Crystal record: Ho2PdZn (P4/mmm)

The starting structure is that of HoAu (Pm-3m), with Au replaced by equal parts of Pd and Zn in one ordered arrangement.

We optimised the atoms and lattice with plane-wave PBEsol in VASP, keeping the symmetry. For comparison we relaxed it with the machine-learned potential SevenNet-l3i5.

Computing times, on virtual CPUs of a shared Intel Xeon server
Method | k-points | One run
PBEsol (VASP) | 11×11×6 | 2.6 min on 16 CPUs
SevenNet-l3i5 | n/a | under 1 s on 1 CPU
One run is the wall time to compute the 4-atom cell from scratch, at fixed geometry with those k-points, plus any analysis of its bands, orbitals and charges, which differs between methods.

PBEsol: Without U the 4f levels lie too near the Fermi level. The Fermi velocity is from interpolated bands, which at times puts it 10 to 20% too low. The density of states is a broadened average over interpolated bands, and can be 20% or more from the value at the Fermi level itself. The spins were started parallel, and another order may lie lower.

Formation energy (eV/atom): PBEsol gives −0.650, SevenNet-l3i5 gives −0.654
Spin moment per atom (μB): PBEsol gives 1.79
Volume per atom (Å³): PBEsol gives 21.19, SevenNet-l3i5 gives 21.98
Bulk modulus (GPa): SevenNet-l3i5 gives 79
Density of states at E_F (states/eV per atom): PBEsol gives 3.75
Mean Fermi velocity (10⁵ m/s): PBEsol gives 1.0

It has no band gap in PBEsol, and the states at the Fermi level are mainly Ho f. All-electron PBEsol in the program FLEUR disagrees on the density of states at E_F, giving 8.65 states/eV per atom.

At 0 K, SevenNet-l3i5 finds no imaginary vibration in a supercell of 16 atoms.

The crystal is tetragonal (P4/mmm). Its primitive cell in extended XYZ format, in Å:
4
Lattice="3.508 0 0 0 3.508 0 0 0 6.8863" pbc="T T T"
Zn 0 0 0
Pd 0 0 3.443
Ho 1.754 1.754 1.765
Ho 1.754 1.754 5.122